Crystal record: TaGaB4 (Pmmm)

TaGaB4 was derived from TaAlB4 (Pmmm; itself made from AlB2 by substitution) by replacing Al by Ga.

How was it computed?
PBE: plane-wave DFT, gave the structure
MACE-MPA-0: machine-learned potential, relaxed for itself

Computing times, on virtual CPUs of a shared Intel Xeon (Granite Rapids) server
Method | k-points | One run
PBE | 13×12×8 | 47 s on 1 CPU
r2SCAN+SOC | 13×12×8 | 4.2 min on 2 CPUs
MACE-MPA-0 | n/a | under 1 s on 1 CPU
One run is the wall time to compute the 6-atom cell from scratch, at fixed geometry with those k-points, plus any analysis of its bands, orbitals and charges, which differs between methods.

A machine-learned potential finds that this structure, once disturbed, distorts and gains at least 30 meV per atom. The density of states is a broadened average over interpolated bands, and can be 20% or more from the value at the Fermi level itself.

Where are the atoms?
The crystal is orthorhombic (Pmmm). Its primitive cell in extended XYZ format, in Å:
6
Lattice="3.0709 0 0 0 3.3306 0 0 0 5.4801" pbc="T T T"
B 1.535 1.665 4.572
B 0 1.665 3.634
B 0 1.665 1.846
B 1.535 1.665 0.908
Ga 0 0 0
Ta 1.535 0 2.74

What is known of its stability?
At 0 K, PBE finds no imaginary vibration at the zone centre, though MACE-MPA-0 finds it unstable, with imaginary vibration at the zone centre (down to 41i cm⁻¹).

What does the calculation predict?
Formation energy (eV/atom): PBE gives −0.002, MACE-MPA-0 gives −0.030
Volume per atom (Å³): PBE gives 9.34, MACE-MPA-0 gives 9.41
Bulk modulus (GPa): PBE gives 218, MACE-MPA-0 gives 264
Density of states at E_F (states/eV per atom): PBE gives 0.22
Shear modulus (GPa): PBE gives 119, MACE-MPA-0 gives 79
Highest phonon at Γ (cm⁻¹): PBE gives 817, MACE-MPA-0 gives 837

It has no band gap in PBE, and the states at the Fermi level are mainly Ta d, B p and Ga s.